Triclinic Sc4LaBi3O12 from first principles

Sc4LaBi3O12 was built from ScBiO3 (Cc) by replacing 25% of the Bi by La in an ordered pattern.

Method
Structure relaxed by PBEsol in our DFT code. Also run on that structure: the hybrid HSE06 (our DFT code). Relaxed separately: the machine-learned potential MACE-MPA-0.

Computing times, on virtual CPUs of a shared AMD EPYC server
Method | k-points | One run
PBEsol (our DFT code) | 4×4×2 | 1.9 min on 1 CPU
r2SCAN (our DFT code) | 4×4×2 | 88 s on 1 CPU
MGGAC (VASP) | 4×4×2 | not given
HSE06 (our DFT code) | 2×2×1 | 28 s on 1 CPU
MACE-MPA-0 | n/a | 1 s on 1 CPU
One run is the wall time to compute the 20-atom cell from scratch, at fixed geometry with those k-points, plus any analysis of its bands, orbitals and charges, which differs between methods.

Spin-orbit coupling is left out of the properties listed below, though the crystal holds Bi.

Structure
The crystal is triclinic (P1). Its primitive cell in POSCAR format:
Sc4LaBi3O12
1.0
4.92 -2.8888 0.0148
4.9178 2.885 -0.0076
-3.2369 -0.0354 9.4561
O Sc La Bi
12 4 1 3
Direct
0.932 0.0445 0.2013
0.0556 0.9338 0.6945
0.5969 0.4712 0.7512
0.5031 0.563 0.22
0.2082 0.2359 0.0013
0.2314 0.1985 0.5045
0.708 0.7002 0.5281
0.7026 0.7118 0.0248
0.9818 0.5939 0.2847
0.6025 0.9826 0.79
0.1467 0.7532 0.9466
0.7608 0.1391 0.4514
0.8601 0.3771 0.3657
0.3672 0.868 0.8672
0.1249 0.6245 0.112
0.6197 0.1194 0.615
0.7717 0.2423 0.9952
0.2002 0.8188 0.4925
0.9295 0.5645 0.7349
0.5736 0.9342 0.2299

Properties
Property | Method and value
Band gap (eV) | PBEsol gives 2.93, HSE06 gives 4.15
Formation energy (eV/atom) | PBEsol gives −2.710, MACE-MPA-0 gives −2.803
Volume per atom (Å³) | PBEsol gives 13.43, MACE-MPA-0 gives 14.20
Mean static permittivity | PBEsol gives 38.6

In PBEsol the gap is direct; the valence edge is mainly O p.

Stability
At 0 K, PBEsol finds no imaginary vibration at the zone centre. Its PBEsol energy of mixing from ScBiO3 and ScLaO3 in the Cc structure is +4 meV/atom.